Relaxed structures: HfTiNi2Si2

Films of HfTiNi2Si2 with (11-20) faces were cut to different thicknesses. Each has the bulk's composition, and bare surfaces. Indices refer to the conventional cell of the ordered crystal (R3m). On the cubic axes of the simpler crystal in which Ti and Hf aren't told apart, (11-20) is of the type {110}. The in-plane lattice was held at the bulk's, and all atoms relaxed.

HfTiNi2Si2 (R3m), relaxed in GAM (VASP):
{"group": "R3m", "cell": {"a": 3.971, "c": 19.516}, "sites": [["Hf", "3a", 0, 0, 0.7506], ["Ni", "3a", 0, 0, 0.3714], ["Ni", "3a", 0, 0, 0.8777], ["Si", "3a", 0, 0, 0.5024], ["Si", "3a", 0, 0, 0.9982], ["Ti", "3a", 0, 0, 0.2497]]}

The (11-20) surface of HfTiNi2Si2 (R3m), 4.0 Å film, relaxed in r2SCAN (our DFT code):
12
Lattice="6.9374 -0.0007 0 -2.2953 6.5203 0 0 0 14.9867" pbc="T T F"
Ni 5.747 0.869 6.514
Hf 3.545 4.839 6.532
Si -1.111 3.246 6.555
Ni 1.1 4.095 6.589
Si 1.179 6.507 6.572
Ti 1.159 1.633 6.655
Ti 0.011 4.893 8.331
Ni 2.248 0.835 8.398
Si 2.326 3.247 8.415
Si -2.259 6.506 8.432
Hf 4.693 1.578 8.454
Ni 4.599 4.13 8.472

The (11-20) surface of HfTiNi2Si2 (R3m), 4.0 Å film, relaxed in PBEsol (our DFT code):
12
Lattice="6.9084 -0.0002 0 -2.2852 6.4917 0 0 0 14.9867" pbc="T T F"
Ni 5.718 0.868 6.512
Hf 3.528 4.819 6.523
Si -1.103 3.233 6.57
Ni 1.1 4.075 6.59
Si 1.181 6.471 6.586
Ti 1.146 1.631 6.653
Ti 0.004 4.877 8.334
Ni 2.242 0.829 8.397
Si 2.324 3.225 8.4
Si -2.245 6.479 8.417
Hf 4.671 1.574 8.463
Ni 4.575 4.114 8.475

The (11-20) surface of HfTiNi2Si2 (R3m), 4.0 Å film, relaxed in GAM (VASP):
12
Lattice="6.8971 -0.0031 0 -2.2842 6.4889 0 0 0 14.9867" pbc="T T F"
Ni 5.687 0.874 6.326
Ni 1.097 4.077 6.396
Si -1.106 3.241 6.586
Hf 3.55 4.804 6.634
Si 1.137 6.487 6.588
Ti 1.178 1.598 6.747
Ti 0.036 4.842 8.239
Hf 4.692 1.559 8.352
Si 2.279 3.242 8.399
Si -2.248 6.485 8.401
Ni 2.239 0.833 8.591
Ni 4.545 4.119 8.661

The (11-20) surface of HfTiNi2Si2 (R3m), 6.0 Å film, relaxed in r2SCAN (our DFT code):
18
Lattice="6.9374 -0.0007 0 -2.2953 6.5203 0 0 0 16.9733" pbc="T T F"
Hf 3.554 4.831 6.399
Si -1.029 3.209 6.538
Ni 5.793 0.829 6.569
Ti 1.139 1.643 6.57
Ni 1.131 4.083 6.63
Si 1.268 6.42 6.603
Si 6.886 0.013 8.487
Ni 2.175 0.857 8.487
Hf 4.543 1.689 8.487
Si 2.26 3.331 8.487
Ni 4.584 4.175 8.487
Ti -0.071 4.951 8.487
Ni 1.131 4.083 10.344
Ni 5.793 0.829 10.405
Ti 1.139 1.643 10.404
Si -1.029 3.209 10.435
Si 1.268 6.42 10.37
Hf 3.554 4.831 10.574

The (11-20) surface of HfTiNi2Si2 (R3m), 6.0 Å film, relaxed in PBEsol (our DFT code):
18
Lattice="6.9084 -0.0002 0 -2.2852 6.4917 0 0 0 16.9733" pbc="T T F"
Hf 3.536 4.811 6.402
Ni 5.762 0.826 6.567
Ti 1.13 1.64 6.579
Si -1.014 3.19 6.567
Ni 1.128 4.067 6.628
Si 1.271 6.385 6.634
Si 6.85 0.022 8.487
Ni 2.169 0.849 8.487
Hf 4.523 1.687 8.487
Si 2.243 3.319 8.487
Ni 4.564 4.161 8.487
Ti -0.069 4.927 8.487
Ni 1.128 4.067 10.346
Si 1.271 6.385 10.339
Ni 5.762 0.826 10.406
Ti 1.13 1.64 10.395
Si -1.014 3.19 10.407
Hf 3.536 4.811 10.571

The (11-20) surface of HfTiNi2Si2 (R3m), 7.9 Å film, relaxed in r2SCAN (our DFT code):
24
Lattice="6.9374 -0.0007 0 -2.2953 6.5203 0 0 0 18.96" pbc="T T F"
Hf 3.557 4.823 6.4
Ti 1.164 1.629 6.542
Ni 5.801 0.825 6.556
Si -1.015 3.198 6.573
Ni 1.134 4.078 6.632
Si 1.276 6.413 6.625
Si 6.925 0.023 8.424
Si 2.253 3.288 8.445
Ni 2.211 0.838 8.476
Hf 4.575 1.667 8.507
Ni 4.635 4.143 8.462
Ti -0.047 4.933 8.521
Ti 1.1 1.672 10.439
Si 3.401 0.028 10.515
Ni 5.783 0.883 10.498
Si 5.777 3.283 10.536
Ni 1.063 4.098 10.484
Hf 3.427 4.927 10.453
Ni 2.282 0.818 12.328
Si 2.423 3.153 12.335
Ni 4.653 4.085 12.404
Ti 0.016 4.889 12.418
Si -2.162 6.459 12.387
Hf 4.705 1.563 12.56

The (11-20) surface of HfTiNi2Si2 (R3m), 7.9 Å film, relaxed in PBEsol (our DFT code):
24
Lattice="6.9084 -0.0002 0 -2.2852 6.4917 0 0 0 18.96" pbc="T T F"
Hf 3.543 4.798 6.403
Ni 5.772 0.821 6.561
Ti 1.159 1.624 6.554
Si -1.004 3.181 6.593
Ni 1.131 4.06 6.635
Si 1.277 6.38 6.653
Si 6.892 0.028 8.431
Ni 2.203 0.834 8.481
Hf 4.554 1.663 8.513
Si 2.24 3.275 8.455
Ni 4.615 4.127 8.463
Ti -0.047 4.911 8.525
Ti 1.096 1.665 10.435
Hf 3.411 4.909 10.447
Si 3.382 0.03 10.505
Ni 5.758 0.882 10.497
Si 5.749 3.274 10.529
Ni 1.06 4.08 10.479
Ni 2.274 0.815 12.325
Si 2.42 3.134 12.307
Ni 4.629 4.067 12.399
Ti 0.016 4.87 12.406
Si -2.147 6.426 12.367
Hf 4.686 1.552 12.557

The (11-20) surface of HfTiNi2Si2 (R3m), 7.9 Å film, relaxed in GAM (VASP):
24
Lattice="6.8971 -0.0031 0 -2.2842 6.4889 0 0 0 18.96" pbc="T T F"
Ni 5.732 0.835 6.468
Hf 3.537 4.796 6.45
Ti 1.131 1.638 6.602
Si -1.029 3.195 6.611
Ni 1.115 4.066 6.551
Si 1.273 6.375 6.675
Si 6.869 0.022 8.418
Si 2.25 3.275 8.445
Ni 2.212 0.815 8.494
Hf 4.561 1.646 8.499
Ni 4.63 4.113 8.49
Ti -0.013 4.893 8.513
Ti 1.129 1.648 10.447
Si 3.392 0.031 10.515
Ni 5.772 0.869 10.47
Si 5.727 3.266 10.542
Ni 1.07 4.06 10.466
Hf 3.419 4.89 10.461
Si 2.415 3.13 12.285
Si -2.171 6.44 12.349
Ni 2.257 0.821 12.409
Ti -0.011 4.882 12.358
Hf 4.679 1.552 12.51
Ni 4.59 4.079 12.492

The (11-20) surface of HfTiNi2Si2 (R3m), 9.9 Å film, relaxed in r2SCAN (our DFT code):
30
Lattice="6.9374 -0.0007 0 -2.2953 6.5203 0 0 0 20.9467" pbc="T T F"
Hf 3.564 4.817 6.397
Ti 1.18 1.617 6.543
Ni 5.81 0.819 6.55
Si -1.007 3.19 6.563
Ni 1.146 4.069 6.623
Si 1.274 6.414 6.607
Si -0.005 0.016 8.431
Ni 2.21 0.838 8.485
Hf 4.583 1.656 8.497
Si 2.261 3.284 8.456
Ni 4.636 4.14 8.456
Ti -0.034 4.924 8.497
Ni 5.839 0.856 10.473
Ti 1.113 1.663 10.473
Si -1.134 3.306 10.473
Ni 1.103 4.074 10.473
Hf 3.446 4.92 10.473
Si 1.078 6.519 10.473
Hf 4.583 1.656 12.449
Ti -0.034 4.924 12.45
Si -0.005 0.016 12.515
Ni 2.21 0.838 12.461
Si 2.261 3.284 12.491
Ni 4.636 4.14 12.491
Ni 1.146 4.069 14.323
Si 1.274 6.414 14.34
Ni 5.81 0.819 14.396
Ti 1.18 1.617 14.404
Si -1.007 3.19 14.384
Hf 3.564 4.817 14.549

The (11-20) surface of HfTiNi2Si2 (R3m), 9.9 Å film, relaxed in PBEsol (our DFT code):
30
Lattice="6.9084 -0.0002 0 -2.2852 6.4917 0 0 0 20.9467" pbc="T T F"
Hf 3.551 4.792 6.404
Ni 5.781 0.814 6.56
Ti 1.174 1.612 6.558
Si -0.996 3.171 6.588
Ni 1.143 4.052 6.63
Si 1.278 6.38 6.64
Si 6.899 0.02 8.442
Ni 2.202 0.834 8.491
Hf 4.561 1.651 8.509
Si 2.247 3.273 8.468
Ni 4.616 4.123 8.46
Ti -0.033 4.903 8.507
Ni 5.813 0.855 10.473
Ti 1.11 1.657 10.473
Si -1.13 3.295 10.473
Ni 1.098 4.059 10.473
Hf 3.431 4.899 10.473
Si 1.073 6.491 10.473
Hf 4.561 1.651 12.438
Ti -0.033 4.903 12.44
Si 6.899 0.02 12.505
Ni 2.202 0.834 12.455
Si 2.247 3.273 12.479
Ni 4.616 4.123 12.486
Ni 1.143 4.052 14.317
Si 1.278 6.38 14.307
Ni 5.781 0.814 14.387
Ti 1.174 1.612 14.389
Si -0.996 3.171 14.358
Hf 3.551 4.792 14.543

The (11-20) surface of HfTiNi2Si2 (R3m), 9.9 Å film, relaxed in GAM (VASP):
30
Lattice="6.8971 -0.0031 0 -2.2842 6.4889 0 0 0 20.9467" pbc="T T F"
Hf 3.537 4.796 6.443
Ni 5.737 0.83 6.47
Ni 1.121 4.06 6.542
Ti 1.139 1.629 6.599
Si -1.025 3.187 6.61
Si 1.27 6.377 6.667
Si 6.877 0.012 8.426
Si 2.257 3.273 8.448
Ni 2.206 0.821 8.501
Hf 4.572 1.631 8.506
Ni 4.623 4.11 8.48
Ti 0 4.882 8.502
Ni 5.826 0.843 10.473
Ti 1.13 1.66 10.473
Si -1.13 3.283 10.473
Ni 1.105 4.044 10.473
Hf 3.42 4.888 10.473
Si 1.097 6.484 10.473
Ni 2.206 0.821 12.446
Hf 4.572 1.631 12.441
Ti 0 4.882 12.444
Si 6.877 0.012 12.52
Si 2.257 3.273 12.498
Ni 4.623 4.11 12.466
Ti 1.139 1.629 14.348
Si -1.025 3.187 14.336
Si 1.27 6.377 14.28
Ni 1.121 4.06 14.405
Ni 5.737 0.83 14.477
Hf 3.537 4.796 14.503
